Computed properties of Sr3MgSe4 (Pm-3m)

This crystal was modelled from MgSe (Fm-3m) by replacing 75% of the Mg by Sr in an ordered pattern.

We optimised the atoms and lattice with plane-wave PBEsol in VASP, keeping the symmetry. For comparison we relaxed it with the machine-learned potential PET-OMAD-S.

Computing times, on virtual CPUs of a shared Intel Xeon server
Method | k-points | One run
PBEsol (VASP) | 5×5×5 | 42 s on 1 CPU
PET-OMAD-S | n/a | under 1 s on 1 CPU
One run is the wall time to compute the 8-atom cell from scratch, at fixed geometry with those k-points, plus any analysis of its bands, orbitals and charges, which differs between methods.

A machine-learned potential finds that this structure, once disturbed, distorts and gains at least 35 meV per atom.

The crystal is cubic (Pm-3m). Its primitive cell in POSCAR format:
Sr3MgSe4
1.0
0 -6.0669 0
-6.0669 0 0
0 0 -6.0669
Sr Mg Se
3 1 4
Direct
0 0 0
0 0.5 0.5
0.5 0 0.5
0.5 0.5 0
0.5 0.5 0.5
0.5 0 0
0 0.5 0
0 0 0.5

Sr has 6 Se at 3.03 Å; Mg has 6 Se at 3.03 Å.

Property | PBEsol | PET-OMAD-S
Band gap (eV) | 0.71 | n/a
Formation energy (eV/atom) | −1.771 | −1.783
Volume per atom (Å³) | 27.91 | 27.86
Bulk modulus (GPa) | 48 | 46
Harmonic-mean electron mass (m_e) | 0.135 | n/a
Harmonic-mean hole mass (m_e) | 0.30 | n/a
Shear modulus (GPa) | 30 | 28
Debye temperature from elasticity (K) | 282 | 272

In PBEsol the gap is direct in this ordered cell; the valence edge is mainly Se p; the conduction edge is mainly Mg s and Se s. Local-orbital rev-vdW-DF2 in the program CP2K disagrees on the band gap, giving 0.44 eV.

At 0 K, PBEsol finds it unstable, with imaginary vibration at the zone centre (down to 101i cm⁻¹).